Relaxed structures: ZnS

In ZnS, one Zn atom in 24 (site 1 of 8) was replaced by As or Se. All runs used one cell of 48 atoms, in which the atoms and the lattice relaxed.

As substituting for Zn (site 1 of 8) in ZnS (P3m1), 1 in 24, spin-polarized, relaxed in r2SCAN:
{"group": "P31m", "cell": {"a": 6.608, "c": 25.182}, "sites": [["As", "1a", 0, 0, 0.0145], ["S", "1a", 0, 0, 0.1102], ["S", "1a", 0, 0, 0.344], ["S", "1a", 0, 0, 0.5931], ["S", "2b", "1/3", "2/3", 0.0923], ["S", "2b", "1/3", "2/3", 0.3462], ["S", "2b", "1/3", "2/3", 0.5927], ["S", "3c", 0, 0.3314, 0.8401], ["S", "3c", 0, 0.3327, 0.4693], ["S", "3c", 0, 0.3384, 0.2216], ["S", "3c", 0, 0.652, 0.9636], ["S", "3c", 0, 0.6661, 0.7163], ["Zn", "1a", 0, 0, 0.2505], ["Zn", "1a", 0, 0, 0.5006], ["Zn", "2b", "1/3", "2/3", 0.254], ["Zn", "2b", "1/3", "2/3", 0.5001], ["Zn", "2b", "1/3", "2/3", 0.9969], ["Zn", "3c", 0, 0.3314, 0.3767], ["Zn", "3c", 0, 0.3325, 0.7474], ["Zn", "3c", 0, 0.3488, 0.1287], ["Zn", "3c", 0, 0.6645, 0.871], ["Zn", "3c", 0, 0.6663, 0.6237]]}

As substituting for Zn (site 1 of 8) in ZnS (P3m1), 1 in 24, spin-polarized, relaxed in PBEsol:
{"group": "P31m", "cell": {"a": 6.564, "c": 25.029}, "sites": [["As", "1a", 0, 0, 0.0137], ["S", "1a", 0, 0, 0.1106], ["S", "1a", 0, 0, 0.3438], ["S", "1a", 0, 0, 0.5931], ["S", "2b", "1/3", "2/3", 0.0922], ["S", "2b", "1/3", "2/3", 0.3463], ["S", "2b", "1/3", "2/3", 0.5927], ["S", "3c", 0, 0.3313, 0.8402], ["S", "3c", 0, 0.3326, 0.4693], ["S", "3c", 0, 0.3385, 0.2216], ["S", "3c", 0, 0.6543, 0.9638], ["S", "3c", 0, 0.666, 0.7163], ["Zn", "1a", 0, 0, 0.2501], ["Zn", "1a", 0, 0, 0.5006], ["Zn", "2b", "1/3", "2/3", 0.254], ["Zn", "2b", "1/3", "2/3", 0.5001], ["Zn", "2b", "1/3", "2/3", 0.9973], ["Zn", "3c", 0, 0.3312, 0.3766], ["Zn", "3c", 0, 0.3324, 0.7474], ["Zn", "3c", 0, 0.3483, 0.1286], ["Zn", "3c", 0, 0.6643, 0.8711], ["Zn", "3c", 0, 0.6663, 0.6237]]}
